Relaxed structures: Hf4MoWPb2

Biaxial strain was applied to Hf4MoWPb2 in the (100) plane. Positive strain is tensile. Indices refer to the conventional cell of the ordered crystal (P4/mmm). On the tetragonal axes of the simpler crystal in which W and Mo aren't told apart, (100) is of the type {110}. The atoms and the rest of the lattice relaxed, so that the only stress is the imposed one.

Hf4MoWPb2 (P4/mmm), +1% biaxial strain in the (100) plane, relaxed in r2SCAN (VASP):
{"group": "Pmmm", "cell": {"a": 4.936, "b": 5.038, "c": 6.602}, "sites": [["Hf", "2q", 0, 0, 0.2258], ["Hf", "2t", 0.5, 0.5, 0.2262], ["Mo", "1b", 0.5, 0, 0], ["Pb", "1d", 0.5, 0, 0.5], ["Pb", "1g", 0, 0.5, 0.5], ["W", "1e", 0, 0.5, 0]]}

Hf4MoWPb2 (P4/mmm), +1% biaxial strain in the (100) plane, relaxed in PBEsol (VASP):
{"group": "Pmmm", "cell": {"a": 4.871, "b": 4.974, "c": 6.644}, "sites": [["Hf", "2q", 0, 0, 0.2231], ["Hf", "2t", 0.5, 0.5, 0.2236], ["Mo", "1b", 0.5, 0, 0], ["Pb", "1d", 0.5, 0, 0.5], ["Pb", "1g", 0, 0.5, 0.5], ["W", "1e", 0, 0.5, 0]]}

Hf4MoWPb2 (P4/mmm), +2% biaxial strain in the (100) plane, relaxed in r2SCAN (VASP):
{"group": "Pmmm", "cell": {"a": 4.885, "b": 5.088, "c": 6.667}, "sites": [["Hf", "2q", 0, 0, 0.2242], ["Hf", "2t", 0.5, 0.5, 0.225], ["Mo", "1b", 0.5, 0, 0], ["Pb", "1d", 0.5, 0, 0.5], ["Pb", "1g", 0, 0.5, 0.5], ["W", "1e", 0, 0.5, 0]]}

Hf4MoWPb2 (P4/mmm), +2% biaxial strain in the (100) plane, relaxed in PBEsol (VASP):
{"group": "Pmmm", "cell": {"a": 4.82, "b": 5.023, "c": 6.71}, "sites": [["Hf", "2q", 0, 0, 0.2214], ["Hf", "2t", 0.5, 0.5, 0.2223], ["Mo", "1b", 0.5, 0, 0], ["Pb", "1d", 0.5, 0, 0.5], ["Pb", "1g", 0, 0.5, 0.5], ["W", "1e", 0, 0.5, 0]]}

Hf4MoWPb2 (P4/mmm), +3% biaxial strain in the (100) plane, relaxed in r2SCAN (VASP):
{"group": "Pmmm", "cell": {"a": 4.835, "b": 5.138, "c": 6.732}, "sites": [["Hf", "2q", 0, 0, 0.2226], ["Hf", "2t", 0.5, 0.5, 0.2237], ["Mo", "1b", 0.5, 0, 0], ["Pb", "1d", 0.5, 0, 0.5], ["Pb", "1g", 0, 0.5, 0.5], ["W", "1e", 0, 0.5, 0]]}

Hf4MoWPb2 (P4/mmm), +3% biaxial strain in the (100) plane, relaxed in PBEsol (VASP):
{"group": "Pmmm", "cell": {"a": 4.769, "b": 5.072, "c": 6.776}, "sites": [["Hf", "2q", 0, 0, 0.2196], ["Hf", "2t", 0.5, 0.5, 0.2209], ["Mo", "1b", 0.5, 0, 0], ["Pb", "1d", 0.5, 0, 0.5], ["Pb", "1g", 0, 0.5, 0.5], ["W", "1e", 0, 0.5, 0]]}

Hf4MoWPb2 (P4/mmm), +3% biaxial strain in the (100) plane, other dimensions held, relaxed in r2SCAN (VASP):
{"group": "Pmmm", "cell": {"a": 4.988, "b": 5.138, "c": 6.732}, "sites": [["Hf", "2q", 0, 0, 0.2227], ["Hf", "2t", 0.5, 0.5, 0.2233], ["Mo", "1b", 0.5, 0, 0], ["Pb", "1d", 0.5, 0, 0.5], ["Pb", "1g", 0, 0.5, 0.5], ["W", "1e", 0, 0.5, 0]]}

Hf4MoWPb2 (P4/mmm), +3% biaxial strain in the (100) plane, other dimensions held, relaxed in PBEsol (VASP):
{"group": "Pmmm", "cell": {"a": 4.925, "b": 5.072, "c": 6.776}, "sites": [["Hf", "2q", 0, 0, 0.2197], ["Hf", "2t", 0.5, 0.5, 0.2203], ["Mo", "1b", 0.5, 0, 0], ["Pb", "1d", 0.5, 0, 0.5], ["Pb", "1g", 0, 0.5, 0.5], ["W", "1e", 0, 0.5, 0]]}
